Tetragonal K3FeO4 from first principles

K3FeO4 was modelled from K3OsO4 (I4/mmm) by replacing Os by Fe.

Method
We optimised the atoms and lattice with plane-wave r2SCAN in VASP, keeping the symmetry. We then ran the hybrid HSE06 (VASP) on the result. For comparison we relaxed it with PBEsol (VASP).

Computing times, on virtual CPUs of a shared AMD EPYC server
Method | k-points | One run
r2SCAN (VASP) | 9×9×9 | 5.3 min on 12 CPUs
PBEsol (VASP) | 9×9×9 | 4.5 min on 6 CPUs
HSE06 (VASP) | 5×5×5 | 55 min on 16 CPUs
One run is the wall time to compute the 8-atom cell from scratch, at fixed geometry with those k-points, plus any analysis of its bands, orbitals and charges, which differs between methods.

Bulk K3FeO4 was computed with parallel spins. At its relaxed geometry under PBEsol, one antiparallel start ends within 15 meV per magnetic atom, so the true order is left open.

Structure
The crystal is tetragonal (I4/mmm). Its primitive cell in POSCAR format:
K3FeO4
1.0
-3.11 3.11 3.5879
3.11 -3.11 3.5879
3.11 3.11 -3.5879
O K Fe
4 3 1
Direct
0.2975 0.2975 0.595
0.7025 0.7025 0.405
0.2975 0.7025 0
0.7025 0.2975 0
0 0 0
0.75 0.25 0.5
0.25 0.75 0.5
0.5 0.5 0

Properties
Method | Band gap (eV) | Formation energy (eV/atom) | Spin moment per atom (μB) | Volume per atom (Å³)
r2SCAN | 0.53 | −1.429 | 0.63 | 17.35
HSE06 | 1.07 | n/a | 0.62 | n/a
PBEsol | 0.37 | −1.277 | 0.63 | 17.23

In r2SCAN the valence edge is mainly O p; the conduction edge is mainly O p. N12 typically makes a semiconductor's gap 0.9 eV too narrow. N12 in the program VASP disagrees on the band gap, giving 0.00 eV. PBEsol+DMFT in the program w2dynamics has no result, as its self-consistent loop didn't settle.

Stability
At 0 K, the machine-learned potential MACE-MPA-0 finds it unstable, with imaginary vibration at the zone centre (down to 63i cm⁻¹).